Relaxed structures: MgZn2O3

In MgZn2O3, one Zn atom in 16 (site 4 of 4) was replaced by Li, Ga or Ag. All runs used one cell of 48 atoms, in which the atoms and the lattice relaxed.

MgZn2O3 (P3m1), relaxed in r2SCAN (our DFT code):
{"group": "P3m1", "cell": {"a": 3.25, "c": 15.49}, "sites": [["Mg", "1b", "1/3", "2/3", 0.0021], ["Mg", "1c", "2/3", "1/3", 0.1683], ["O", "1b", "1/3", "2/3", 0.2045], ["O", "1b", "1/3", "2/3", 0.5388], ["O", "1b", "1/3", "2/3", 0.8743], ["O", "1c", "2/3", "1/3", 0.0407], ["O", "1c", "2/3", "1/3", 0.3715], ["O", "1c", "2/3", "1/3", 0.706], ["Zn", "1b", "1/3", "2/3", 0.3324], ["Zn", "1b", "1/3", "2/3", 0.667], ["Zn", "1c", "2/3", "1/3", 0.4998], ["Zn", "1c", "2/3", "1/3", 0.834]]}

MgZn2O3 (P3m1), relaxed in vdW-DF3-opt2 (Quantum ESPRESSO):
{"group": "P3m1", "cell": {"a": 3.263, "c": 15.601}, "sites": [["Mg", "1b", "1/3", "2/3", 0.1681], ["Mg", "1c", "2/3", "1/3", 0.0023], ["O", "1b", "1/3", "2/3", 0.0409], ["O", "1b", "1/3", "2/3", 0.3715], ["O", "1b", "1/3", "2/3", 0.7064], ["O", "1c", "2/3", "1/3", 0.2041], ["O", "1c", "2/3", "1/3", 0.5389], ["O", "1c", "2/3", "1/3", 0.8749], ["Zn", "1b", "1/3", "2/3", 0.4995], ["Zn", "1b", "1/3", "2/3", 0.8342], ["Zn", "1c", "2/3", "1/3", 0.3318], ["Zn", "1c", "2/3", "1/3", 0.6668]]}

MgZn2O3 (P3m1), relaxed in r2SCAN+rVV10 (our DFT code):
{"group": "P3m1", "cell": {"a": 3.242, "c": 15.44}, "sites": [["Mg", "1b", "1/3", "2/3", 0.9979], ["Mg", "1c", "2/3", "1/3", 0.8317], ["O", "1b", "1/3", "2/3", 0.1258], ["O", "1b", "1/3", "2/3", 0.4612], ["O", "1b", "1/3", "2/3", 0.7955], ["O", "1c", "2/3", "1/3", 0.294], ["O", "1c", "2/3", "1/3", 0.6284], ["O", "1c", "2/3", "1/3", 0.9594], ["Zn", "1b", "1/3", "2/3", 0.3329], ["Zn", "1b", "1/3", "2/3", 0.6675], ["Zn", "1c", "2/3", "1/3", 0.1659], ["Zn", "1c", "2/3", "1/3", 0.5001]]}

Li substituting for Zn (site 4 of 4) in MgZn2O3 (P3m1), 1 in 16, relaxed in r2SCAN (our DFT code):
{"group": "P3m1", "cell": {"a": 6.487, "c": 15.443}, "sites": [["Li", "1a", 0, 0, 0.6723], ["Mg", "1a", 0, 0, 0.9942], ["Mg", "1c", "2/3", "1/3", 0.8313], ["Mg", "3d", 0.0004, 0.5002, 0.9964], ["Mg", "3d", 0.1648, 0.3297, 0.8303], ["O", "1a", 0, 0, 0.1244], ["O", "1a", 0, 0, 0.4603], ["O", "1a", 0, 0, 0.798], ["O", "1c", "2/3", "1/3", 0.294], ["O", "1c", "2/3", "1/3", 0.6286], ["O", "1c", "2/3", "1/3", 0.9596], ["O", "3d", 0.0005, 0.5003, 0.461], ["O", "3d", 0.1666, 0.3333, 0.2932], ["O", "3d", 0.1675, 0.3349, 0.9596], ["O", "3d", 0.1681, 0.3361, 0.6291], ["O", "3d", 0.5001, 0.0003, 0.7955], ["O", "3d", 0.5002, 0.0003, 0.1258], ["Zn", "1a", 0, 0, 0.3328], ["Zn", "1c", "2/3", "1/3", 0.1651], ["Zn", "1c", "2/3", "1/3", 0.501], ["Zn", "3d", 0.0008, 0.5004, 0.3331], ["Zn", "3d", 0.0036, 0.5018, 0.6681], ["Zn", "3d", 0.1657, 0.3314, 0.5041], ["Zn", "3d", 0.1663, 0.3326, 0.1642]]}

Li substituting for Zn (site 4 of 4) in MgZn2O3 (P3m1), 1 in 16, relaxed in PBEsol (our DFT code):
{"group": "P3m1", "cell": {"a": 6.487, "c": 15.458}, "sites": [["Li", "1a", 0, 0, 0.6718], ["Mg", "1a", 0, 0, 0.9945], ["Mg", "1c", "2/3", "1/3", 0.8309], ["Mg", "3d", 0.0004, 0.5002, 0.9968], ["Mg", "3d", 0.1648, 0.3296, 0.83], ["O", "1a", 0, 0, 0.125], ["O", "1a", 0, 0, 0.4604], ["O", "1a", 0, 0, 0.7971], ["O", "1c", "2/3", "1/3", 0.2942], ["O", "1c", "2/3", "1/3", 0.6283], ["O", "1c", "2/3", "1/3", 0.9594], ["O", "3d", 0.0005, 0.5002, 0.4609], ["O", "3d", 0.1666, 0.3332, 0.2934], ["O", "3d", 0.1675, 0.335, 0.9595], ["O", "3d", 0.168, 0.3361, 0.6287], ["O", "3d", 0.5001, 0.0002, 0.7949], ["O", "3d", 0.5002, 0.0003, 0.1264], ["Zn", "1a", 0, 0, 0.3331], ["Zn", "1c", "2/3", "1/3", 0.1655], ["Zn", "1c", "2/3", "1/3", 0.5011], ["Zn", "3d", 0.0007, 0.5003, 0.3333], ["Zn", "3d", 0.004, 0.502, 0.6678], ["Zn", "3d", 0.1658, 0.3317, 0.5041], ["Zn", "3d", 0.1663, 0.3326, 0.1647]]}

Li substituting for Zn (site 4 of 4) in MgZn2O3 (P3m1), 1 in 16, relaxed in r2SCAN+rVV10 (our DFT code):
{"group": "P3m1", "cell": {"a": 6.47, "c": 15.395}, "sites": [["Li", "1a", 0, 0, 0.6719], ["Mg", "1a", 0, 0, 0.9943], ["Mg", "1c", "2/3", "1/3", 0.8314], ["Mg", "3d", 0.0004, 0.5002, 0.9965], ["Mg", "3d", 0.1648, 0.3296, 0.8303], ["O", "1a", 0, 0, 0.1246], ["O", "1a", 0, 0, 0.4601], ["O", "1a", 0, 0, 0.7977], ["O", "1c", "2/3", "1/3", 0.294], ["O", "1c", "2/3", "1/3", 0.6285], ["O", "1c", "2/3", "1/3", 0.9598], ["O", "3d", 0.0006, 0.5003, 0.461], ["O", "3d", 0.1667, 0.3334, 0.2932], ["O", "3d", 0.1674, 0.3349, 0.9597], ["O", "3d", 0.1677, 0.3354, 0.629], ["O", "3d", 0.5001, 0.0003, 0.7956], ["O", "3d", 0.5002, 0.0003, 0.1259], ["Zn", "1a", 0, 0, 0.3325], ["Zn", "1c", "2/3", "1/3", 0.165], ["Zn", "1c", "2/3", "1/3", 0.5009], ["Zn", "3d", 0.0007, 0.5004, 0.333], ["Zn", "3d", 0.0036, 0.5018, 0.668], ["Zn", "3d", 0.1656, 0.3312, 0.504], ["Zn", "3d", 0.1663, 0.3327, 0.1642]]}

Ga substituting for Zn (site 4 of 4) in MgZn2O3 (P3m1), 1 in 16, relaxed in r2SCAN (our DFT code):
{"group": "P3m1", "cell": {"a": 6.51, "c": 15.54}, "sites": [["Ga", "1a", 0, 0, 0.6662], ["Mg", "1a", 0, 0, 0.0002], ["Mg", "1c", "2/3", "1/3", 0.8325], ["Mg", "3d", 0.1678, 0.3356, 0.832], ["Mg", "3d", 0.5001, 0.0001, 0.9985], ["O", "1a", 0, 0, 0.1265], ["O", "1a", 0, 0, 0.4621], ["O", "1a", 0, 0, 0.788], ["O", "1c", "2/3", "1/3", 0.2943], ["O", "1c", "2/3", "1/3", 0.6286], ["O", "1c", "2/3", "1/3", 0.9589], ["O", "3d", 0.0003, 0.5002, 0.1253], ["O", "3d", 0.0004, 0.5002, 0.4625], ["O", "3d", 0.1594, 0.3188, 0.631], ["O", "3d", 0.1657, 0.3315, 0.9581], ["O", "3d", 0.1668, 0.3337, 0.2947], ["O", "3d", 0.5001, 0.0001, 0.7951], ["Zn", "1a", 0, 0, 0.3325], ["Zn", "1c", "2/3", "1/3", 0.1665], ["Zn", "1c", "2/3", "1/3", 0.4993], ["Zn", "3d", 0.1668, 0.3335, 0.4975], ["Zn", "3d", 0.167, 0.3341, 0.1671], ["Zn", "3d", 0.5002, 0.0005, 0.333], ["Zn", "3d", 0.5015, 0.0031, 0.6676]]}

Ga substituting for Zn (site 4 of 4) in MgZn2O3 (P3m1), 1 in 16, relaxed in PBEsol (our DFT code):
{"group": "P3m1", "cell": {"a": 6.509, "c": 15.553}, "sites": [["Ga", "1a", 0, 0, 0.6655], ["Mg", "1a", 0, 0, 0.0006], ["Mg", "1c", "2/3", "1/3", 0.8323], ["Mg", "3d", 0.1677, 0.3354, 0.8317], ["Mg", "3d", 0.5, 0.0001, 0.9988], ["O", "1a", 0, 0, 0.1272], ["O", "1a", 0, 0, 0.4622], ["O", "1a", 0, 0, 0.7875], ["O", "1c", "2/3", "1/3", 0.2945], ["O", "1c", "2/3", "1/3", 0.628], ["O", "1c", "2/3", "1/3", 0.9589], ["O", "3d", 0.0003, 0.5002, 0.4623], ["O", "3d", 0.0003, 0.5002, 0.126], ["O", "3d", 0.1602, 0.3204, 0.6302], ["O", "3d", 0.1657, 0.3315, 0.958], ["O", "3d", 0.1668, 0.3336, 0.295], ["O", "3d", 0.5001, 0.0002, 0.7945], ["Zn", "1a", 0, 0, 0.3327], ["Zn", "1c", "2/3", "1/3", 0.1669], ["Zn", "1c", "2/3", "1/3", 0.4992], ["Zn", "3d", 0.1669, 0.3337, 0.4973], ["Zn", "3d", 0.167, 0.334, 0.1676], ["Zn", "3d", 0.5002, 0.0005, 0.3331], ["Zn", "3d", 0.5017, 0.0034, 0.6676]]}

Ga substituting for Zn (site 4 of 4) in MgZn2O3 (P3m1), 1 in 16, relaxed in vdW-DF3-opt2 (Quantum ESPRESSO):
{"group": "P3m1", "cell": {"a": 6.537, "c": 15.66}, "sites": [["Ga", "1a", 0, 0, 0.6664], ["Mg", "1a", 0, 0, 0.9999], ["Mg", "1c", "2/3", "1/3", 0.8328], ["Mg", "3d", 0.1677, 0.3354, 0.8322], ["Mg", "3d", 0.5001, 0.0001, 0.9983], ["O", "1a", 0, 0, 0.1258], ["O", "1a", 0, 0, 0.4621], ["O", "1a", 0, 0, 0.7886], ["O", "1c", "2/3", "1/3", 0.2939], ["O", "1c", "2/3", "1/3", 0.6285], ["O", "1c", "2/3", "1/3", 0.9587], ["O", "3d", 0.0003, 0.5002, 0.4623], ["O", "3d", 0.0003, 0.5002, 0.1246], ["O", "3d", 0.1602, 0.3205, 0.6307], ["O", "3d", 0.1658, 0.3315, 0.9578], ["O", "3d", 0.1668, 0.3336, 0.2944], ["O", "3d", 0.5001, 0.0002, 0.7956], ["Zn", "1a", 0, 0, 0.3328], ["Zn", "1c", "2/3", "1/3", 0.1663], ["Zn", "1c", "2/3", "1/3", 0.4997], ["Zn", "3d", 0.1669, 0.3337, 0.498], ["Zn", "3d", 0.167, 0.334, 0.1669], ["Zn", "3d", 0.5002, 0.0004, 0.3332], ["Zn", "3d", 0.5016, 0.0033, 0.6684]]}

Ga substituting for Zn (site 4 of 4) in MgZn2O3 (P3m1), 1 in 16, relaxed in r2SCAN+rVV10 (our DFT code):
{"group": "P3m1", "cell": {"a": 6.494, "c": 15.489}, "sites": [["Ga", "1a", 0, 0, 0.666], ["Mg", "1a", 0, 0, 0.0003], ["Mg", "1c", "2/3", "1/3", 0.8323], ["Mg", "3d", 0.1677, 0.3355, 0.8319], ["Mg", "3d", 0.5001, 0.0001, 0.9985], ["O", "1a", 0, 0, 0.1268], ["O", "1a", 0, 0, 0.4622], ["O", "1a", 0, 0, 0.788], ["O", "1c", "2/3", "1/3", 0.2944], ["O", "1c", "2/3", "1/3", 0.6284], ["O", "1c", "2/3", "1/3", 0.9589], ["O", "3d", 0.0003, 0.5002, 0.4626], ["O", "3d", 0.0004, 0.5002, 0.1255], ["O", "3d", 0.1595, 0.319, 0.6307], ["O", "3d", 0.1657, 0.3314, 0.9581], ["O", "3d", 0.1668, 0.3337, 0.295], ["O", "3d", 0.5, 0.0001, 0.795], ["Zn", "1a", 0, 0, 0.3326], ["Zn", "1c", "2/3", "1/3", 0.1665], ["Zn", "1c", "2/3", "1/3", 0.4992], ["Zn", "3d", 0.1668, 0.3336, 0.4974], ["Zn", "3d", 0.1671, 0.3341, 0.1673], ["Zn", "3d", 0.5003, 0.0006, 0.3331], ["Zn", "3d", 0.5014, 0.0029, 0.6673]]}

Ag substituting for Zn (site 4 of 4) in MgZn2O3 (P3m1), 1 in 16, spin-polarized, relaxed in r2SCAN (our DFT code):
{"group": "P3m1", "cell": {"a": 6.512, "c": 15.623}, "sites": [["Ag", "1a", 0, 0, 0.6737], ["Mg", "1a", 0, 0, 0.9944], ["Mg", "1c", "2/3", "1/3", 0.8328], ["Mg", "3d", 0.1688, 0.3376, 0.8364], ["Mg", "3d", 0.5003, 0.0007, 0.001], ["O", "1a", 0, 0, 0.1234], ["O", "1a", 0, 0, 0.4597], ["O", "1a", 0, 0, 0.8164], ["O", "1c", "2/3", "1/3", 0.2931], ["O", "1c", "2/3", "1/3", 0.6275], ["O", "1c", "2/3", "1/3", 0.96], ["O", "3d", 0.0008, 0.5004, 0.7949], ["O", "3d", 0.1662, 0.3324, 0.2928], ["O", "3d", 0.1696, 0.3392, 0.9626], ["O", "3d", 0.1798, 0.3597, 0.6216], ["O", "3d", 0.5003, 0.0006, 0.1274], ["O", "3d", 0.5011, 0.0022, 0.4578], ["Zn", "1a", 0, 0, 0.3319], ["Zn", "1c", "2/3", "1/3", 0.1667], ["Zn", "1c", "2/3", "1/3", 0.4988], ["Zn", "3d", 0.1655, 0.3309, 0.1653], ["Zn", "3d", 0.1678, 0.3356, 0.4961], ["Zn", "3d", 0.5001, 0.0002, 0.3307], ["Zn", "3d", 0.5005, 0.001, 0.6681]]}

Ag substituting for Zn (site 4 of 4) in MgZn2O3 (P3m1), 1 in 16, spin-polarized, relaxed in PBEsol (our DFT code):
{"group": "P3m1", "cell": {"a": 6.511, "c": 15.622}, "sites": [["Ag", "1a", 0, 0, 0.6741], ["Mg", "1a", 0, 0, 0.9945], ["Mg", "1c", "2/3", "1/3", 0.8323], ["Mg", "3d", 0.1689, 0.3379, 0.8356], ["Mg", "3d", 0.5004, 0.0007, 0.0011], ["O", "1a", 0, 0, 0.1238], ["O", "1a", 0, 0, 0.4597], ["O", "1a", 0, 0, 0.8157], ["O", "1c", "2/3", "1/3", 0.2934], ["O", "1c", "2/3", "1/3", 0.6271], ["O", "1c", "2/3", "1/3", 0.9597], ["O", "3d", 0.0006, 0.5003, 0.7943], ["O", "3d", 0.1662, 0.3324, 0.293], ["O", "3d", 0.1696, 0.3391, 0.9622], ["O", "3d", 0.179, 0.3581, 0.6217], ["O", "3d", 0.5003, 0.0006, 0.1279], ["O", "3d", 0.501, 0.002, 0.458], ["Zn", "1a", 0, 0, 0.3321], ["Zn", "1c", "2/3", "1/3", 0.1671], ["Zn", "1c", "2/3", "1/3", 0.4987], ["Zn", "3d", 0.1655, 0.3309, 0.1657], ["Zn", "3d", 0.1676, 0.3352, 0.4965], ["Zn", "3d", 0.5001, 0.0001, 0.331], ["Zn", "3d", 0.5005, 0.0011, 0.6678]]}

Ag substituting for Zn (site 4 of 4) in MgZn2O3 (P3m1), 1 in 16, spin-polarized, relaxed in r2SCAN+rVV10 (our DFT code):
{"group": "P3m1", "cell": {"a": 6.495, "c": 15.574}, "sites": [["Ag", "1a", 0, 0, 0.6736], ["Mg", "1a", 0, 0, 0.9944], ["Mg", "1c", "2/3", "1/3", 0.8328], ["Mg", "3d", 0.1689, 0.3378, 0.8363], ["Mg", "3d", 0.5004, 0.0007, 0.0011], ["O", "1a", 0, 0, 0.1234], ["O", "1a", 0, 0, 0.4596], ["O", "1a", 0, 0, 0.8164], ["O", "1c", "2/3", "1/3", 0.2932], ["O", "1c", "2/3", "1/3", 0.6274], ["O", "1c", "2/3", "1/3", 0.9601], ["O", "3d", 0.0007, 0.5004, 0.7949], ["O", "3d", 0.1662, 0.3324, 0.2928], ["O", "3d", 0.1696, 0.3393, 0.9626], ["O", "3d", 0.1798, 0.3597, 0.6215], ["O", "3d", 0.5003, 0.0006, 0.1275], ["O", "3d", 0.5011, 0.0022, 0.4578], ["Zn", "1a", 0, 0, 0.3319], ["Zn", "1c", "2/3", "1/3", 0.1668], ["Zn", "1c", "2/3", "1/3", 0.4987], ["Zn", "3d", 0.1654, 0.3309, 0.1654], ["Zn", "3d", 0.1677, 0.3354, 0.496], ["Zn", "3d", 0.5001, 0.0002, 0.3307], ["Zn", "3d", 0.5005, 0.0011, 0.668]]}
